Crystal record: KNaBi8O12I2 (Immm)

KNaBi8O12I2 was built from KAs4O6I (P6/mmm) by replacing As by Bi, then replacing 50% of the K by Na in an ordered pattern.

Structure relaxed by PBEsol in the program VASP. Also run on that structure: the hybrid HSE06@PBE (GPAW). Relaxed separately: the machine-learned potential SevenNet-0.

Computing times, on virtual CPUs of a shared Intel Xeon (Granite Rapids) server
Method | k-points | One run
PBEsol (VASP) | 3×3×3 | not given
r2SCAN (our DFT code) | 3×3×3 | 78 s on 2 CPUs
HSE06@PBE (GPAW) | 2×2×2 | not given
SevenNet-0 | n/a | under 1 s on 1 CPU
One run is the wall time to compute the 24-atom cell from scratch, at fixed geometry with those k-points, plus any analysis of its bands, orbitals and charges, which differs between methods.

A machine-learned potential finds that this structure, once disturbed, distorts and gains at least 34 meV per atom. Spin-orbit coupling is left out of the properties listed below, though the crystal holds Bi and I. The formation energy's elemental references include the I2 molecule.

data_KNaBi8O12I2
_symmetry_space_group_name_H-M 'Immm'
_symmetry_Int_Tables_number 71
_cell_length_a 6.02
_cell_length_b 10.428
_cell_length_c 19.145
_cell_angle_alpha 90
_cell_angle_beta 90
_cell_angle_gamma 90
loop_
_atom_site_label
_atom_site_fract_x
_atom_site_fract_y
_atom_site_fract_z
O1 0 0.5 0.086
O2 0.5 0 0.0868
O3 0.2506 0.2507 0.0864
Na1 0 0 0.5
K1 0 0 0
Bi1 0 0.3337 0.1456
Bi2 0 0.333 0.3541
I1 0 0 0.2495

Bi has 3 I at 4.00 to 4.01 and 3 O at 2.08 Å.

Method | Band gap (eV) | Formation energy (eV/atom) | Volume per atom (Å³) | Harmonic-mean electron mass (m_e)
PBEsol | 1.93 | −1.124 | 25.04 | 0.327
HSE06@PBE | 3.06 | n/a | n/a | n/a
SevenNet-0 | n/a | −1.090 | 26.13 | n/a

In PBEsol the gap is nearly direct in this ordered cell; the valence edge is mainly O p. The hybrid B3LYP+D4 in our DFT code has no result, as its dispersion term jumps near this geometry.

At 0 K, PBEsol in our DFT code finds it unstable, with imaginary vibration at the zone centre (down to 107i cm⁻¹).